Computed properties of Pd4NiAl5 (P4/mmm)

The starting structure is a calculated one from the Alexandria database (agm003644348).

r2SCAN: meta-GGA DFT (our DFT code), gave the structure
PBEsol: plane-wave DFT (our DFT code), relaxed for itself
SevenNet-0: machine-learned potential, relaxed for itself

Computing times, on virtual CPUs of a shared AMD EPYC server
Method | k-points | One run
r2SCAN (our DFT code) | 12×12×2 | 51 s on 1 CPU
r2SCAN (VASP) | 12×12×2 | not given
PBEsol (our DFT code) | 12×12×2 | 33 s on 1 CPU
r2SCAN+rVV10 (our DFT code) | 12×12×2 | 28 s on 1 CPU
HSE06 (our DFT code) | 11×11×2 | 33 s on 6 CPUs
SevenNet-0 | n/a | under 1 s on 1 CPU
One run is the wall time to compute the 10-atom cell from scratch, at fixed geometry with those k-points, plus any analysis of its bands, orbitals and charges, which differs between methods.

The properties listed below are for a state with no moment on Ni. The density of states is a broadened average over interpolated bands, and can be 20% or more from the value at the Fermi level itself.

Property | r2SCAN | PBEsol | SevenNet-0
Formation energy (eV/atom) | −0.846 | −0.845 | −0.852
Volume per atom (Å³) | 13.72 | 13.62 | 14.10
Bulk modulus (GPa) | n/a | 172 | 152
Density of states at E_F (states/eV per atom) | 0.31 | 0.33 | n/a
Shear modulus (GPa) | n/a | 60 | 22
Debye temperature from elasticity (K) | n/a | 396 | 241

It has no band gap in r2SCAN. It has none in HSE06 either. The force field EAM has no result, as it relaxes the parent to another structure.

At 0 K, PBEsol finds no imaginary vibration at the zone centre, though SevenNet-0 finds it unstable, with imaginary vibration in a supercell of 40 atoms (down to 32i cm⁻¹).

The crystal is tetragonal (P4/mmm). Its primitive cell in JSON:
{"lattice_angstrom": [[3.0114, 0.0, 0.0], [0.0, 3.0114, 0.0], [0.0, 0.0, 15.1319]], "species": ["Al", "Al", "Al", "Al", "Al", "Ni", "Pd", "Pd", "Pd", "Pd"], "fractional": [[0.5, 0.5, 0.5], [0.5, 0.5, 0.0893], [0.5, 0.5, 0.9107], [0.5, 0.5, 0.2949], [0.5, 0.5, 0.7051], [0.0, 0.0, 0.0], [0.0, 0.0, 0.1925], [0.0, 0.0, 0.8075], [0.0, 0.0, 0.3968], [0.0, 0.0, 0.6032]]}